Relaxed structures: AgBF5

The amount of O in AgBF5 was varied, by putting it in place of one F atom (2-fold site) in cells of 56, 28 and 14 atoms. In each cell the atoms and the lattice relaxed.

AgBF5 (P4/n), relaxed in PBEsol (our DFT code):
{"group": "P4/n", "origin": 2, "cell": {"a": 6.692, "c": 4.036}, "sites": [["Ag", "2c", 0.25, 0.25, 0.8262], ["B", "2a", 0.25, 0.75, 0], ["F", "2c", 0.25, 0.25, 0.3256], ["F", "8g", 0.0916, 0.6822, 0.1999]]}

AgBF5 (P4/n), relaxed in LDA (Quantum ESPRESSO):
{"group": "P4/n", "origin": 2, "cell": {"a": 6.454, "c": 3.97}, "sites": [["Ag", "2c", 0.25, 0.25, 0.8117], ["B", "2a", 0.25, 0.75, 0], ["F", "2c", 0.25, 0.25, 0.3117], ["F", "8g", 0.0934, 0.666, 0.2026]]}

AgBF5 (P4/n), relaxed in MS2 (VASP):
{"group": "P4/n", "origin": 2, "cell": {"a": 6.665, "c": 4.026}, "sites": [["Ag", "2c", 0.25, 0.25, 0.8147], ["B", "2a", 0.25, 0.75, 0], ["F", "2c", 0.25, 0.25, 0.3146], ["F", "8g", 0.093, 0.6762, 0.2]]}

AgBF5 (P4/n), relaxed in HSE12s (our DFT code):
{"group": "P4/n", "origin": 2, "cell": {"a": 6.775, "c": 4.012}, "sites": [["Ag", "2c", 0.25, 0.25, 0.8141], ["B", "2a", 0.25, 0.75, 0], ["F", "2c", 0.25, 0.25, 0.3139], ["F", "8g", 0.0914, 0.6929, 0.1976]]}

AgBF5 (P4/n), relaxed in HSE06 (our DFT code):
{"group": "P4/n", "origin": 2, "cell": {"a": 6.81, "c": 4.039}, "sites": [["Ag", "2c", 0.25, 0.25, 0.8185], ["B", "2a", 0.25, 0.75, 0], ["F", "2c", 0.25, 0.25, 0.3182], ["F", "8g", 0.0915, 0.6924, 0.1976]]}

O substituting for F (2-fold site) in AgBF5 (P4/n), 2.5% O, relaxed in r2SCAN (our DFT code):
{"group": "I4", "cell": {"a": 9.373, "c": 16.05}, "sites": [["Ag", "2a", 0, 0, 0.0408], ["Ag", "2a", 0, 0, 0.2957], ["Ag", "2a", 0, 0, 0.5468], ["Ag", "2a", 0, 0, 0.8019], ["Ag", "4b", 0, 0.5, 0.2044], ["Ag", "4b", 0, 0.5, 0.4543], ["B", "8c", 0.2491, 0.7498, 0.4995], ["B", "8c", 0.2499, 0.7499, 0.2502], ["F", "2a", 0, 0, 0.1687], ["F", "2a", 0, 0, 0.4212], ["F", "2a", 0, 0, 0.6741], ["F", "4b", 0, 0.5, 0.0794], ["F", "4b", 0, 0.5, 0.3292], ["F", "8c", 0.1332, 0.7884, 0.5497], ["F", "8c", 0.1335, 0.2904, 0.9493], ["F", "8c", 0.1337, 0.7892, 0.3002], ["F", "8c", 0.1337, 0.7894, 0.8003], ["F", "8c", 0.1337, 0.2883, 0.4498], ["F", "8c", 0.1338, 0.2896, 0.2004], ["F", "8c", 0.1338, 0.2896, 0.7002], ["F", "8c", 0.1342, 0.7903, 0.0491], ["O", "2a", 0, 0, 0.9213]]}

O substituting for F (2-fold site) in AgBF5 (P4/n), 2.5% O, relaxed in PBEsol (our DFT code):
{"group": "I4", "cell": {"a": 9.463, "c": 16.06}, "sites": [["Ag", "2a", 0, 0, 0.0385], ["Ag", "2a", 0, 0, 0.2934], ["Ag", "2a", 0, 0, 0.5449], ["Ag", "2a", 0, 0, 0.8], ["Ag", "4b", 0, 0.5, 0.2063], ["Ag", "4b", 0, 0.5, 0.4562], ["B", "8c", 0.25, 0.25, 0.4995], ["B", "8c", 0.25, 0.25, 0.7503], ["F", "2a", 0, 0, 0.1661], ["F", "2a", 0, 0, 0.4192], ["F", "2a", 0, 0, 0.6728], ["F", "4b", 0, 0.5, 0.0812], ["F", "4b", 0, 0.5, 0.3311], ["F", "8c", 0.1361, 0.7951, 0.0494], ["F", "8c", 0.1362, 0.2946, 0.4496], ["F", "8c", 0.1363, 0.7943, 0.8006], ["F", "8c", 0.1364, 0.2944, 0.7003], ["F", "8c", 0.1365, 0.2944, 0.9492], ["F", "8c", 0.1365, 0.7946, 0.3004], ["F", "8c", 0.1367, 0.2948, 0.2001], ["F", "8c", 0.1368, 0.7941, 0.5498], ["O", "2a", 0, 0, 0.9193]]}

O substituting for F (2-fold site) in AgBF5 (P4/n), 2.5% O, relaxed in HSE12s (our DFT code):
{"group": "I4", "cell": {"a": 9.568, "c": 15.965}, "sites": [["Ag", "2a", 0, 0, 0.042], ["Ag", "2a", 0, 0, 0.2969], ["Ag", "2a", 0, 0, 0.5476], ["Ag", "2a", 0, 0, 0.8028], ["Ag", "4b", 0, 0.5, 0.2034], ["Ag", "4b", 0, 0.5, 0.4533], ["B", "8c", 0.2474, 0.7497, 0.4996], ["B", "8c", 0.2494, 0.2496, 0.2501], ["F", "2a", 0, 0, 0.1718], ["F", "2a", 0, 0, 0.4223], ["F", "2a", 0, 0, 0.6729], ["F", "4b", 0, 0.5, 0.0782], ["F", "4b", 0, 0.5, 0.3284], ["F", "8c", 0.1398, 0.8003, 0.5497], ["F", "8c", 0.1411, 0.3007, 0.2006], ["F", "8c", 0.1413, 0.8015, 0.2997], ["F", "8c", 0.1419, 0.2984, 0.4505], ["F", "8c", 0.1427, 0.3053, 0.9495], ["F", "8c", 0.1428, 0.8, 0.7998], ["F", "8c", 0.143, 0.3018, 0.7003], ["F", "8c", 0.1451, 0.8026, 0.0487], ["O", "2a", 0, 0, 0.9225]]}

O substituting for F (2-fold site) in AgBF5 (P4/n), 2.5% O, relaxed in HSE06 (our DFT code):
{"group": "I4", "cell": {"a": 9.623, "c": 16.07}, "sites": [["Ag", "2a", 0, 0, 0.0406], ["Ag", "2a", 0, 0, 0.2957], ["Ag", "2a", 0, 0, 0.5464], ["Ag", "2a", 0, 0, 0.8018], ["Ag", "4b", 0, 0.5, 0.2046], ["Ag", "4b", 0, 0.5, 0.4545], ["B", "8c", 0.2474, 0.7492, 0.4996], ["B", "8c", 0.2495, 0.2499, 0.2502], ["F", "2a", 0, 0, 0.17], ["F", "2a", 0, 0, 0.421], ["F", "2a", 0, 0, 0.6724], ["F", "4b", 0, 0.5, 0.0795], ["F", "4b", 0, 0.5, 0.3294], ["F", "8c", 0.1394, 0.799, 0.5496], ["F", "8c", 0.1411, 0.3008, 0.2007], ["F", "8c", 0.1415, 0.801, 0.2998], ["F", "8c", 0.1417, 0.3044, 0.9494], ["F", "8c", 0.1422, 0.2978, 0.4505], ["F", "8c", 0.1424, 0.7998, 0.8], ["F", "8c", 0.1427, 0.301, 0.7004], ["F", "8c", 0.1448, 0.8026, 0.0487], ["O", "2a", 0, 0, 0.9213]]}

O substituting for F (2-fold site) in AgBF5 (P4/n), 2.5% O, relaxed in LDA (CP2K):
{"group": "I4", "cell": {"a": 9.113, "c": 15.91}, "sites": [["Ag", "2a", 0, 0, 0.0417], ["Ag", "2a", 0, 0, 0.2959], ["Ag", "2a", 0, 0, 0.547], ["Ag", "2a", 0, 0, 0.8014], ["Ag", "4b", 0, 0.5, 0.204], ["Ag", "4b", 0, 0.5, 0.4539], ["B", "8c", 0.2495, 0.7499, 0.4996], ["B", "8c", 0.2499, 0.7501, 0.2501], ["F", "2a", 0, 0, 0.1689], ["F", "2a", 0, 0, 0.4214], ["F", "2a", 0, 0, 0.6742], ["F", "4b", 0, 0.5, 0.079], ["F", "4b", 0, 0.5, 0.3289], ["F", "8c", 0.1281, 0.783, 0.8009], ["F", "8c", 0.1281, 0.783, 0.5504], ["F", "8c", 0.1282, 0.2833, 0.1995], ["F", "8c", 0.1282, 0.2841, 0.9488], ["F", "8c", 0.1285, 0.7833, 0.3011], ["F", "8c", 0.1285, 0.2835, 0.6995], ["F", "8c", 0.1287, 0.2831, 0.449], ["F", "8c", 0.1289, 0.7843, 0.0503], ["O", "2a", 0, 0, 0.9216]]}

O substituting for F (2-fold site) in AgBF5 (P4/n), 5% O, relaxed in r2SCAN (our DFT code):
{"group": "I4", "cell": {"a": 9.386, "c": 7.981}, "sites": [["Ag", "2a", 0, 0, 0.1657], ["Ag", "2a", 0, 0, 0.6466], ["Ag", "4b", 0, 0.5, 0.3419], ["B", "8c", 0.2492, 0.7506, 0.7505], ["F", "2a", 0, 0, 0.9063], ["F", "4b", 0, 0.5, 0.0919], ["F", "8c", 0.1324, 0.712, 0.8498], ["F", "8c", 0.1334, 0.2105, 0.1522], ["F", "8c", 0.1341, 0.2112, 0.648], ["F", "8c", 0.1351, 0.7091, 0.3515], ["O", "2a", 0, 0, 0.406]]}

O substituting for F (2-fold site) in AgBF5 (P4/n), 5% O, relaxed in PBEsol (our DFT code):
{"group": "I4", "cell": {"a": 9.472, "c": 7.981}, "sites": [["Ag", "2a", 0, 0, 0.17], ["Ag", "2a", 0, 0, 0.6509], ["Ag", "4b", 0, 0.5, 0.3381], ["B", "8c", 0.2493, 0.2495, 0.7504], ["F", "2a", 0, 0, 0.9102], ["F", "4b", 0, 0.5, 0.0883], ["F", "8c", 0.1353, 0.707, 0.8501], ["F", "8c", 0.1363, 0.2051, 0.1514], ["F", "8c", 0.1364, 0.2066, 0.6477], ["F", "8c", 0.1374, 0.7041, 0.3519], ["O", "2a", 0, 0, 0.4102]]}

O substituting for F (2-fold site) in AgBF5 (P4/n), 5% O, relaxed in HSE12s (our DFT code):
{"group": "I4", "cell": {"a": 9.573, "c": 7.931}, "sites": [["Ag", "2a", 0, 0, 0.1633], ["Ag", "2a", 0, 0, 0.6464], ["Ag", "4b", 0, 0.5, 0.3439], ["B", "8c", 0.2478, 0.2504, 0.7504], ["F", "2a", 0, 0, 0.9048], ["F", "4b", 0, 0.5, 0.094], ["F", "8c", 0.1412, 0.1987, 0.6488], ["F", "8c", 0.1424, 0.6996, 0.8483], ["F", "8c", 0.1441, 0.6939, 0.3518], ["F", "8c", 0.1451, 0.1949, 0.152], ["O", "2a", 0, 0, 0.4046]]}

O substituting for F (2-fold site) in AgBF5 (P4/n), 5% O, relaxed in HSE06 (our DFT code):
{"group": "I4", "cell": {"a": 9.615, "c": 7.99}, "sites": [["Ag", "2a", 0, 0, 0.1662], ["Ag", "2a", 0, 0, 0.6476], ["Ag", "4b", 0, 0.5, 0.3418], ["B", "8c", 0.2484, 0.2495, 0.7504], ["F", "2a", 0, 0, 0.9068], ["F", "4b", 0, 0.5, 0.0919], ["F", "8c", 0.1398, 0.7029, 0.8488], ["F", "8c", 0.1407, 0.2014, 0.648], ["F", "8c", 0.1417, 0.1995, 0.1532], ["F", "8c", 0.1426, 0.6976, 0.3509], ["O", "2a", 0, 0, 0.4067]]}

O substituting for F (2-fold site) in AgBF5 (P4/n), 5% O, relaxed in LDA (CP2K):
{"group": "I4", "cell": {"a": 9.123, "c": 7.916}, "sites": [["Ag", "2a", 0, 0, 0.1637], ["Ag", "2a", 0, 0, 0.6474], ["Ag", "4b", 0, 0.5, 0.3425], ["B", "8c", 0.2496, 0.2497, 0.7504], ["F", "2a", 0, 0, 0.9057], ["F", "4b", 0, 0.5, 0.0925], ["F", "8c", 0.128, 0.7171, 0.8517], ["F", "8c", 0.1284, 0.2163, 0.1495], ["F", "8c", 0.1285, 0.2173, 0.6476], ["F", "8c", 0.1288, 0.7157, 0.3528], ["O", "2a", 0, 0, 0.4055]]}

O substituting for F (2-fold site) in AgBF5 (P4/n), 10% O, relaxed in r2SCAN (our DFT code):
{"group": "P4", "cell": {"a": 6.653, "c": 3.929}, "sites": [["Ag", "1a", 0, 0, 0.8149], ["Ag", "1b", 0.5, 0.5, 0.1893], ["B", "2c", 0, 0.5, 0.9985], ["F", "1a", 0, 0, 0.3147], ["F", "4d", 0.0759, 0.3442, 0.7962], ["F", "4d", 0.1558, 0.5762, 0.2025], ["O", "1b", 0.5, 0.5, 0.6895]]}

O substituting for F (2-fold site) in AgBF5 (P4/n), 10% O, relaxed in PBEsol (our DFT code):
{"group": "P4", "cell": {"a": 6.713, "c": 3.925}, "sites": [["Ag", "1a", 0, 0, 0.8225], ["Ag", "1b", 0.5, 0.5, 0.1819], ["B", "2c", 0, 0.5, 0.9982], ["F", "1a", 0, 0, 0.3221], ["F", "4d", 0.0691, 0.3422, 0.7952], ["F", "4d", 0.158, 0.5692, 0.2035], ["O", "1b", 0.5, 0.5, 0.6824]]}

O substituting for F (2-fold site) in AgBF5 (P4/n), 10% O, relaxed in LDA (Quantum ESPRESSO):
{"group": "P4", "cell": {"a": 6.485, "c": 3.871}, "sites": [["Ag", "1a", 0, 0, 0.8082], ["Ag", "1b", 0.5, 0.5, 0.1964], ["B", "2c", 0, 0.5, 0.9982], ["F", "1a", 0, 0, 0.3082], ["F", "4d", 0.083, 0.3434, 0.7925], ["F", "4d", 0.1565, 0.5834, 0.2061], ["O", "1b", 0.5, 0.5, 0.6965]]}

O substituting for F (2-fold site) in AgBF5 (P4/n), 10% O, relaxed in MS2 (VASP):
{"group": "P4", "cell": {"a": 6.688, "c": 3.92}, "sites": [["Ag", "1a", 0, 0, 0.8108], ["Ag", "1b", 0.5, 0.5, 0.1919], ["B", "2c", 0, 0.5, 0.999], ["F", "1a", 0, 0, 0.3107], ["F", "4d", 0.073, 0.3426, 0.7952], ["F", "4d", 0.1569, 0.5735, 0.2039], ["O", "1b", 0.5, 0.5, 0.6921]]}

O substituting for F (2-fold site) in AgBF5 (P4/n), 10% O, relaxed in HSE12s (our DFT code):
{"group": "P4", "cell": {"a": 6.763, "c": 3.915}, "sites": [["Ag", "1a", 0, 0, 0.8122], ["Ag", "1b", 0.5, 0.5, 0.1922], ["B", "2c", 0, 0.5, 0.9984], ["F", "1a", 0, 0, 0.3119], ["F", "4d", 0.051, 0.3389, 0.7973], ["F", "4d", 0.1612, 0.5513, 0.2011], ["O", "1b", 0.5, 0.5, 0.6933]]}

O substituting for F (2-fold site) in AgBF5 (P4/n), 10% O, relaxed in HSE06 (our DFT code):
{"group": "P4", "cell": {"a": 6.822, "c": 3.927}, "sites": [["Ag", "1a", 0, 0, 0.8164], ["Ag", "1b", 0.5, 0.5, 0.1874], ["B", "2c", 0, 0.5, 0.9991], ["F", "1a", 0, 0, 0.3161], ["F", "4d", 0.058, 0.3411, 0.7973], ["F", "4d", 0.1581, 0.5587, 0.2012], ["O", "1b", 0.5, 0.5, 0.6877]]}
